Relaxed structures: Ti4VAl2C3

In Ti4VAl2C3, one C atom in 12 (next to 3 Ti and 3 V) was replaced by B or Cl. All runs used one cell of 40 atoms, in which the atoms and the lattice relaxed.

Ti4VAl2C3 (R-3m), relaxed in r2SCAN:
{"group": "R-3m", "cell": {"a": 3.041, "c": 47.89}, "sites": [["Al", "6c", 0, 0, 0.4049], ["C", "3a", 0, 0, 0], ["C", "6c", 0, 0, 0.1418], ["Ti", "6c", 0, 0, 0.214], ["Ti", "6c", 0, 0, 0.3093], ["V", "3b", 0, 0, 0.5]]}

Ti4VAl2C3 (R-3m), relaxed in PBEsol:
{"group": "R-3m", "cell": {"a": 3.023, "c": 47.582}, "sites": [["Al", "6c", 0, 0, 0.4049], ["C", "3a", 0, 0, 0], ["C", "6c", 0, 0, 0.1419], ["Ti", "6c", 0, 0, 0.214], ["Ti", "6c", 0, 0, 0.3093], ["V", "3b", 0, 0, 0.5]]}

Ti4VAl2C3 (R-3m), relaxed in r2SCAN+D3(BJ)-ATM:
{"group": "R-3m", "cell": {"a": 3.031, "c": 47.727}, "sites": [["Al", "6c", 0, 0, 0.4049], ["C", "3a", 0, 0, 0], ["C", "6c", 0, 0, 0.1417], ["Ti", "6c", 0, 0, 0.2142], ["Ti", "6c", 0, 0, 0.3092], ["V", "3b", 0, 0, 0.5]]}

Ti4VAl2C3 (R-3m), relaxed in HSE06:
{"group": "R-3m", "cell": {"a": 3.029, "c": 47.633}, "sites": [["Al", "6c", 0, 0, 0.405], ["C", "3a", 0, 0, 0], ["C", "6c", 0, 0, 0.1419], ["Ti", "6c", 0, 0, 0.2137], ["Ti", "6c", 0, 0, 0.3094], ["V", "3b", 0, 0, 0.5]]}

Ti4VAl2C3 (R-3m), relaxed in HSE12s:
{"group": "R-3m", "cell": {"a": 3.021, "c": 47.57}, "sites": [["Al", "6c", 0, 0, 0.405], ["C", "3a", 0, 0, 0], ["C", "6c", 0, 0, 0.1419], ["Ti", "6c", 0, 0, 0.2136], ["Ti", "6c", 0, 0, 0.3094], ["V", "3b", 0, 0, 0.5]]}

B substituting for C (next to 3 Ti and 3 V) in Ti4VAl2C3 (R-3m), 1 in 12, relaxed in r2SCAN:
{"group": "R3m", "cell": {"a": 6.092, "c": 47.988}, "sites": [["Al", "3a", 0, 0, 0.4044], ["Al", "3a", 0, 0, 0.5953], ["Al", "9b", 0.0014, 0.5007, 0.4047], ["Al", "9b", 0.1669, 0.3338, 0.9285], ["B", "3a", 0, 0, 0.1421], ["C", "3a", 0, 0, 0.8587], ["C", "3a", 0, 0, 0.9999], ["C", "9b", 0.0001, 0.5, 0.9999], ["C", "9b", 0.1668, 0.3337, 0.4752], ["C", "9b", 0.1669, 0.3338, 0.1917], ["Ti", "3a", 0, 0, 0.2139], ["Ti", "3a", 0, 0, 0.3093], ["Ti", "3a", 0, 0, 0.6904], ["Ti", "3a", 0, 0, 0.7861], ["Ti", "9b", 0.0001, 0.5, 0.6905], ["Ti", "9b", 0.0012, 0.5006, 0.2144], ["Ti", "9b", 0.1667, 0.3334, 0.6426], ["Ti", "9b", 0.17, 0.3399, 0.1188], ["V", "3a", 0, 0, 0.5002], ["V", "9b", 0.0041, 0.502, 0.5003]]}

B substituting for C (next to 3 Ti and 3 V) in Ti4VAl2C3 (R-3m), 1 in 12, relaxed in PBEsol:
{"group": "R3m", "cell": {"a": 6.057, "c": 47.679}, "sites": [["Al", "3a", 0, 0, 0.0956], ["Al", "3a", 0, 0, 0.9048], ["Al", "9b", 0.0005, 0.5003, 0.9049], ["Al", "9b", 0.1672, 0.3344, 0.4286], ["B", "3a", 0, 0, 0.3578], ["C", "3a", 0, 0, 0.5001], ["C", "3a", 0, 0, 0.6414], ["C", "9b", 0.0003, 0.5001, 0.358], ["C", "9b", 0.0004, 0.5002, 0.6418], ["C", "9b", 0.1667, 0.3334, 0.8335], ["Ti", "3a", 0, 0, 0.1907], ["Ti", "3a", 0, 0, 0.2862], ["Ti", "3a", 0, 0, 0.7138], ["Ti", "3a", 0, 0, 0.8096], ["Ti", "9b", 0.0001, 0.5, 0.1907], ["Ti", "9b", 0.0068, 0.5034, 0.7145], ["Ti", "9b", 0.1667, 0.3335, 0.1429], ["Ti", "9b", 0.1674, 0.3348, 0.619], ["V", "3a", 0, 0, 0.9998], ["V", "9b", 0.1692, 0.3384, 0.3329]]}

B substituting for C (next to 3 Ti and 3 V) in Ti4VAl2C3 (R-3m), 1 in 12, relaxed in r2SCAN+D3(BJ)-ATM:
{"group": "R3m", "cell": {"a": 6.072, "c": 47.82}, "sites": [["Al", "3a", 0, 0, 0.0956], ["Al", "3a", 0, 0, 0.9047], ["Al", "9b", 0.0005, 0.5002, 0.9048], ["Al", "9b", 0.1673, 0.3347, 0.4287], ["B", "3a", 0, 0, 0.3579], ["C", "3a", 0, 0, 0.5001], ["C", "3a", 0, 0, 0.6413], ["C", "9b", 0.0003, 0.5002, 0.3581], ["C", "9b", 0.0005, 0.5002, 0.6416], ["C", "9b", 0.1667, 0.3334, 0.8335], ["Ti", "3a", 0, 0, 0.1908], ["Ti", "3a", 0, 0, 0.2859], ["Ti", "3a", 0, 0, 0.714], ["Ti", "3a", 0, 0, 0.8095], ["Ti", "9b", 0.0001, 0.5, 0.1908], ["Ti", "9b", 0.0065, 0.5032, 0.7147], ["Ti", "9b", 0.1667, 0.3334, 0.1427], ["Ti", "9b", 0.1672, 0.3345, 0.6188], ["V", "3a", 0, 0, 0.9998], ["V", "9b", 0.1687, 0.3373, 0.333]]}

B substituting for C (next to 3 Ti and 3 V) in Ti4VAl2C3 (R-3m), 1 in 12, relaxed in HSE06:
{"group": "R3m", "cell": {"a": 6.068, "c": 47.731}, "sites": [["Al", "3a", 0, 0, 0.0956], ["Al", "3a", 0, 0, 0.9048], ["Al", "9b", 0.0003, 0.5002, 0.9049], ["Al", "9b", 0.1672, 0.3345, 0.4286], ["B", "3a", 0, 0, 0.3577], ["C", "3a", 0, 0, 0.5001], ["C", "3a", 0, 0, 0.6415], ["C", "9b", 0.0004, 0.5002, 0.358], ["C", "9b", 0.0004, 0.5002, 0.6418], ["C", "9b", 0.1667, 0.3334, 0.8335], ["Ti", "3a", 0, 0, 0.1907], ["Ti", "3a", 0, 0, 0.2864], ["Ti", "3a", 0, 0, 0.7135], ["Ti", "3a", 0, 0, 0.8096], ["Ti", "9b", 0.0001, 0.5001, 0.1907], ["Ti", "9b", 0.0065, 0.5033, 0.7142], ["Ti", "9b", 0.1667, 0.3334, 0.1429], ["Ti", "9b", 0.1673, 0.3346, 0.6193], ["V", "3a", 0, 0, 0.9998], ["V", "9b", 0.1689, 0.3377, 0.333]]}

B substituting for C (next to 3 Ti and 3 V) in Ti4VAl2C3 (R-3m), 1 in 12, relaxed in HSE12s:
{"group": "R3m", "cell": {"a": 6.054, "c": 47.669}, "sites": [["Al", "3a", 0, 0, 0.0955], ["Al", "3a", 0, 0, 0.9049], ["Al", "9b", 0.0003, 0.5002, 0.9049], ["Al", "9b", 0.1672, 0.3344, 0.4286], ["B", "3a", 0, 0, 0.3576], ["C", "3a", 0, 0, 0.5001], ["C", "3a", 0, 0, 0.6416], ["C", "9b", 0.0004, 0.5002, 0.3579], ["C", "9b", 0.0004, 0.5002, 0.6418], ["C", "9b", 0.1667, 0.3334, 0.8335], ["Ti", "3a", 0, 0, 0.1907], ["Ti", "3a", 0, 0, 0.2865], ["Ti", "3a", 0, 0, 0.7135], ["Ti", "3a", 0, 0, 0.8096], ["Ti", "9b", 0.0001, 0.5001, 0.1907], ["Ti", "9b", 0.0066, 0.5033, 0.7141], ["Ti", "9b", 0.1667, 0.3334, 0.1429], ["Ti", "9b", 0.1673, 0.3347, 0.6194], ["V", "3a", 0, 0, 0.9998], ["V", "9b", 0.1689, 0.3378, 0.333]]}

Cl substituting for C (next to 3 Ti and 3 V) in Ti4VAl2C3 (R-3m), 1 in 12, relaxed in r2SCAN:
{"group": "R3m", "cell": {"a": 6.128, "c": 48.203}, "sites": [["Al", "3a", 0, 0, 0.0959], ["Al", "3a", 0, 0, 0.903], ["Al", "9b", 0.0015, 0.5008, 0.9043], ["Al", "9b", 0.1694, 0.3387, 0.4289], ["C", "3a", 0, 0, 0.3612], ["C", "3a", 0, 0, 0.4996], ["C", "9b", 0.1668, 0.3335, 0.8332], ["C", "9b", 0.1676, 0.3351, 0.692], ["C", "9b", 0.1683, 0.3366, 0.9749], ["Cl", "3a", 0, 0, 0.6425], ["Ti", "3a", 0, 0, 0.1903], ["Ti", "3a", 0, 0, 0.2848], ["Ti", "3a", 0, 0, 0.7138], ["Ti", "3a", 0, 0, 0.8095], ["Ti", "9b", 0.0003, 0.5001, 0.8093], ["Ti", "9b", 0.0012, 0.5006, 0.1903], ["Ti", "9b", 0.006, 0.503, 0.7153], ["Ti", "9b", 0.1805, 0.361, 0.6167], ["V", "3a", 0, 0, 0], ["V", "9b", 0.0373, 0.5187, 0.0017]]}

Cl substituting for C (next to 3 Ti and 3 V) in Ti4VAl2C3 (R-3m), 1 in 12, relaxed in PBEsol:
{"group": "R3m", "cell": {"a": 6.093, "c": 47.821}, "sites": [["Al", "3a", 0, 0, 0.4042], ["Al", "3a", 0, 0, 0.5969], ["Al", "9b", 0.0041, 0.502, 0.4045], ["Al", "9b", 0.1674, 0.3349, 0.929], ["C", "3a", 0, 0, 0.0004], ["C", "3a", 0, 0, 0.1393], ["C", "9b", 0.0002, 0.5001, 0.0002], ["C", "9b", 0.0017, 0.5009, 0.1415], ["C", "9b", 0.0031, 0.5015, 0.8583], ["Cl", "3a", 0, 0, 0.8579], ["Ti", "3a", 0, 0, 0.2149], ["Ti", "3a", 0, 0, 0.3097], ["Ti", "3a", 0, 0, 0.6905], ["Ti", "3a", 0, 0, 0.7862], ["Ti", "9b", 0.0264, 0.5132, 0.2162], ["Ti", "9b", 0.1668, 0.3336, 0.024], ["Ti", "9b", 0.1672, 0.3344, 0.6431], ["Ti", "9b", 0.1695, 0.339, 0.1182], ["V", "3a", 0, 0, 0.4998], ["V", "9b", 0.1827, 0.3655, 0.8318]]}

Cl substituting for C (next to 3 Ti and 3 V) in Ti4VAl2C3 (R-3m), 1 in 12, relaxed in r2SCAN+D3(BJ)-ATM:
{"group": "R3m", "cell": {"a": 6.106, "c": 48.036}, "sites": [["Al", "3a", 0, 0, 0.0971], ["Al", "3a", 0, 0, 0.9041], ["Al", "9b", 0.0054, 0.5027, 0.9044], ["Al", "9b", 0.1674, 0.3348, 0.4291], ["C", "3a", 0, 0, 0.5004], ["C", "3a", 0, 0, 0.6387], ["C", "9b", 0.0002, 0.5001, 0.5002], ["C", "9b", 0.0018, 0.5009, 0.6413], ["C", "9b", 0.0031, 0.5015, 0.3585], ["Cl", "3a", 0, 0, 0.3576], ["Ti", "3a", 0, 0, 0.1906], ["Ti", "3a", 0, 0, 0.2861], ["Ti", "3a", 0, 0, 0.7153], ["Ti", "3a", 0, 0, 0.8096], ["Ti", "9b", 0.0271, 0.5136, 0.7167], ["Ti", "9b", 0.1668, 0.3336, 0.5242], ["Ti", "9b", 0.1673, 0.3346, 0.143], ["Ti", "9b", 0.1696, 0.3393, 0.6179], ["V", "3a", 0, 0, 0], ["V", "9b", 0.1851, 0.3702, 0.3317]]}

Cl substituting for C (next to 3 Ti and 3 V) in Ti4VAl2C3 (R-3m), 1 in 12, relaxed in HSE06:
{"group": "R3m", "cell": {"a": 6.11, "c": 47.855}, "sites": [["Al", "3a", 0, 0, 0.4032], ["Al", "3a", 0, 0, 0.5959], ["Al", "9b", 0.1671, 0.3342, 0.7378], ["Al", "9b", 0.1699, 0.3398, 0.9289], ["C", "3a", 0, 0, 0.8619], ["C", "3a", 0, 0, 0.9996], ["C", "9b", 0.1669, 0.3337, 0.3333], ["C", "9b", 0.1677, 0.3354, 0.1918], ["C", "9b", 0.1687, 0.3374, 0.4746], ["Cl", "3a", 0, 0, 0.1437], ["Ti", "3a", 0, 0, 0.2131], ["Ti", "3a", 0, 0, 0.3097], ["Ti", "3a", 0, 0, 0.6904], ["Ti", "3a", 0, 0, 0.7845], ["Ti", "9b", 0.0004, 0.5002, 0.3094], ["Ti", "9b", 0.0017, 0.5009, 0.6903], ["Ti", "9b", 0.0065, 0.5032, 0.2149], ["Ti", "9b", 0.1796, 0.3592, 0.1171], ["V", "3a", 0, 0, 0.4994], ["V", "9b", 0.0443, 0.5222, 0.5015]]}

Cl substituting for C (next to 3 Ti and 3 V) in Ti4VAl2C3 (R-3m), 1 in 12, relaxed in HSE12s:
{"group": "R3m", "cell": {"a": 6.094, "c": 47.823}, "sites": [["Al", "3a", 0, 0, 0.4041], ["Al", "3a", 0, 0, 0.5968], ["Al", "9b", 0.0013, 0.5006, 0.5955], ["Al", "9b", 0.0064, 0.5032, 0.4045], ["C", "3a", 0, 0, 0.0004], ["C", "3a", 0, 0, 0.1378], ["C", "9b", 0.0004, 0.5002, 0], ["C", "9b", 0.0021, 0.501, 0.1416], ["C", "9b", 0.004, 0.502, 0.8588], ["Cl", "3a", 0, 0, 0.8559], ["Ti", "3a", 0, 0, 0.2156], ["Ti", "3a", 0, 0, 0.3096], ["Ti", "3a", 0, 0, 0.6903], ["Ti", "3a", 0, 0, 0.787], ["Ti", "9b", 0.0257, 0.5129, 0.2162], ["Ti", "9b", 0.1668, 0.3337, 0.024], ["Ti", "9b", 0.1675, 0.3351, 0.6431], ["Ti", "9b", 0.1701, 0.3402, 0.1184], ["V", "3a", 0, 0, 0.5007], ["V", "9b", 0.1903, 0.3805, 0.8318]]}
